Relaxed structures: MgTi4SnC2

In MgTi4SnC2, one Sn atom in 4 was replaced by Sb or Pb. All runs used one cell of 32 atoms, in which the atoms and the lattice relaxed.

MgTi4SnC2 (P-6m2), relaxed in PBEsol (VASP):
{"group": "P-6m2", "cell": {"a": 3.111, "c": 14.204}, "sites": [["C", "2i", "2/3", "1/3", 0.2576], ["Mg", "1a", 0, 0, 0], ["Sn", "1d", "1/3", "2/3", 0.5], ["Ti", "2g", 0, 0, 0.3364], ["Ti", "2h", "1/3", "2/3", 0.1806]]}

Sb substituting for Sn in MgTi4SnC2 (P-6m2), 1 in 4, relaxed in r2SCAN (VASP):
{"group": "P-6m2", "cell": {"a": 6.284, "c": 14.244}, "sites": [["C", "2i", "2/3", "1/3", 0.2584], ["C", "6n", 0.1664, 0.3328, 0.2582], ["Mg", "1c", "1/3", "2/3", 0], ["Mg", "3j", 0.3337, 0.1668, 0], ["Sb", "1b", 0, 0, 0.5], ["Sn", "3k", 0.0013, 0.5006, 0.5], ["Ti", "2g", 0, 0, 0.1808], ["Ti", "2h", "1/3", "2/3", 0.3372], ["Ti", "6n", 0.0002, 0.5001, 0.1809], ["Ti", "6n", 0.3336, 0.1668, 0.3376]]}

Sb substituting for Sn in MgTi4SnC2 (P-6m2), 1 in 4, relaxed in PBEsol (VASP):
{"group": "P-6m2", "cell": {"a": 6.235, "c": 14.146}, "sites": [["C", "2i", "2/3", "1/3", 0.2585], ["C", "6n", 0.1664, 0.3329, 0.2582], ["Mg", "1c", "1/3", "2/3", 0], ["Mg", "3j", 0.3337, 0.1668, 0], ["Sb", "1b", 0, 0, 0.5], ["Sn", "3k", 0.0012, 0.5006, 0.5], ["Ti", "2g", 0, 0, 0.1813], ["Ti", "2h", "1/3", "2/3", 0.3372], ["Ti", "6n", 0.0001, 0.5, 0.1814], ["Ti", "6n", 0.3335, 0.1667, 0.3376]]}

Pb substituting for Sn in MgTi4SnC2 (P-6m2), 1 in 4, relaxed in r2SCAN (VASP):
{"group": "P-6m2", "cell": {"a": 6.284, "c": 14.32}, "sites": [["C", "2i", "2/3", "1/3", 0.2564], ["C", "6n", 0.1667, 0.3334, 0.2572], ["Mg", "1c", "1/3", "2/3", 0], ["Mg", "3j", 0.3332, 0.1666, 0], ["Pb", "1b", 0, 0, 0.5], ["Sn", "3k", 0.5004, 0.0009, 0.5], ["Ti", "2g", 0, 0, 0.18], ["Ti", "2h", "1/3", "2/3", 0.336], ["Ti", "6n", 0.0009, 0.5004, 0.1797], ["Ti", "6n", 0.3351, 0.1675, 0.335]]}

Pb substituting for Sn in MgTi4SnC2 (P-6m2), 1 in 4, relaxed in PBEsol (VASP):
{"group": "P-6m2", "cell": {"a": 6.235, "c": 14.225}, "sites": [["C", "2i", "2/3", "1/3", 0.2564], ["C", "6n", 0.1667, 0.3334, 0.2573], ["Mg", "1c", "1/3", "2/3", 0], ["Mg", "3j", 0.3332, 0.1666, 0], ["Pb", "1b", 0, 0, 0.5], ["Sn", "3k", 0.5004, 0.0007, 0.5], ["Ti", "2g", 0, 0, 0.1804], ["Ti", "2h", "1/3", "2/3", 0.336], ["Ti", "6n", 0.0009, 0.5004, 0.1802], ["Ti", "6n", 0.335, 0.1675, 0.335]]}
